Relaxed structures: Cu3Au

Films of Cu3Au with (111) faces were cut to different thicknesses. Each has the bulk's composition, and bare surfaces. The in-plane lattice was held at the bulk's, and all atoms relaxed.

The (111) surface of Cu3Au (Pm-3m), 4.3 Å film, relaxed in r2SCAN (VASP):
8
Lattice="5.2845 0 0 -2.6423 4.5765 0 0 0 15.144" pbc="T T F"
Au -1.321 3.814 6.374
Cu 0.017 1.535 6.548
Cu 2.625 1.535 6.548
Cu 1.321 3.794 6.548
Cu 1.321 0.782 8.596
Cu 0.017 3.041 8.596
Cu 2.625 3.041 8.596
Au 3.963 0.763 8.77

The (111) surface of Cu3Au (Pm-3m), 4.3 Å film, relaxed in PBEsol (GPAW):
8
Lattice="5.2749 0 0 -2.6375 4.5682 0 0 0 15.144" pbc="T T F"
Au -1.319 3.807 6.387
Cu 0.017 1.533 6.544
Cu 2.62 1.533 6.544
Cu 1.319 3.787 6.544
Cu 1.319 0.781 8.6
Cu 0.017 3.035 8.6
Cu 2.62 3.035 8.6
Au 3.956 0.761 8.757

The (111) surface of Cu3Au (Pm-3m), 4.3 Å film, relaxed in WC (SIESTA):
8
Lattice="5.2589 0 0 -2.6295 4.5543 0 0 0 15.144" pbc="T T F"
Au -1.315 3.795 6.349
Cu 0.013 1.526 6.552
Cu 2.616 1.526 6.552
Cu 1.315 3.78 6.552
Cu 1.315 0.774 8.592
Cu 0.013 3.029 8.592
Cu 2.616 3.029 8.592
Au 3.944 0.759 8.795

The (111) surface of Cu3Au (Pm-3m), 6.4 Å film, relaxed in r2SCAN (VASP):
12
Lattice="5.2845 0 0 -2.6423 4.5765 0 0 0 17.288" pbc="T T F"
Au -1.321 3.814 6.442
Cu 0.044 1.551 6.533
Cu 2.599 1.551 6.533
Cu 1.321 3.763 6.533
Cu 1.321 0.763 8.644
Au 3.963 0.763 8.644
Cu 0 3.051 8.644
Cu 2.642 3.051 8.644
Cu -1.321 2.339 10.755
Au 1.321 2.288 10.846
Cu -2.599 4.551 10.755
Cu -0.044 4.551 10.755

The (111) surface of Cu3Au (Pm-3m), 6.4 Å film, relaxed in PBEsol (GPAW):
12
Lattice="5.2749 0 0 -2.6375 4.5682 0 0 0 17.288" pbc="T T F"
Au -1.319 3.807 6.45
Cu 0.039 1.545 6.535
Cu 2.598 1.545 6.535
Cu 1.319 3.762 6.535
Cu 1.319 0.761 8.644
Au 3.956 0.761 8.644
Cu 0 3.045 8.644
Cu 2.637 3.045 8.644
Cu -1.319 2.329 10.753
Au 1.319 2.284 10.838
Cu -2.598 4.546 10.753
Cu -0.039 4.546 10.753

The (111) surface of Cu3Au (Pm-3m), 6.4 Å film, relaxed in WC (SIESTA):
12
Lattice="5.2589 0 0 -2.6295 4.5543 0 0 0 17.288" pbc="T T F"
Au -1.315 3.795 6.444
Cu 0.039 1.54 6.535
Cu 2.591 1.54 6.535
Cu 1.315 3.751 6.535
Cu 1.315 0.759 8.644
Au 3.944 0.759 8.644
Cu 0 3.036 8.644
Cu 2.629 3.036 8.644
Cu -1.315 2.322 10.753
Au 1.315 2.277 10.844
Cu -2.591 4.532 10.753
Cu -0.039 4.532 10.753

The (111) surface of Cu3Au (Pm-3m), 8.6 Å film, relaxed in r2SCAN (VASP):
16
Lattice="5.2845 0 0 -2.6423 4.5765 0 0 0 19.4321" pbc="T T F"
Au -1.321 3.814 6.437
Cu 0.043 1.55 6.538
Cu 2.599 1.55 6.538
Cu 1.321 3.764 6.538
Cu 1.321 0.755 8.641
Cu -0.006 3.055 8.641
Cu 2.649 3.055 8.641
Au 3.963 0.763 8.656
Cu -1.321 2.296 10.791
Au 1.321 2.288 10.776
Cu -2.636 4.573 10.791
Cu -0.006 4.573 10.791
Cu -0.043 1.501 12.894
Cu 2.685 1.501 12.894
Cu 1.321 3.863 12.894
Au -1.321 3.814 12.995

The (111) surface of Cu3Au (Pm-3m), 8.6 Å film, relaxed in WC (SIESTA):
16
Lattice="5.2589 0 0 -2.6295 4.5543 0 0 0 19.4321" pbc="T T F"
Au -1.315 3.795 6.433
Cu 0.037 1.54 6.55
Cu 2.592 1.54 6.55
Cu 1.315 3.752 6.55
Cu 1.315 0.747 8.64
Cu -0.011 3.042 8.64
Cu 2.64 3.042 8.64
Au 3.944 0.759 8.675
Cu -1.315 2.29 10.792
Au 1.315 2.277 10.758
Cu -2.619 4.548 10.792
Cu -0.011 4.548 10.792
Cu -0.037 1.497 12.882
Cu 2.667 1.497 12.882
Cu 1.315 3.838 12.882
Au -1.315 3.795 12.999
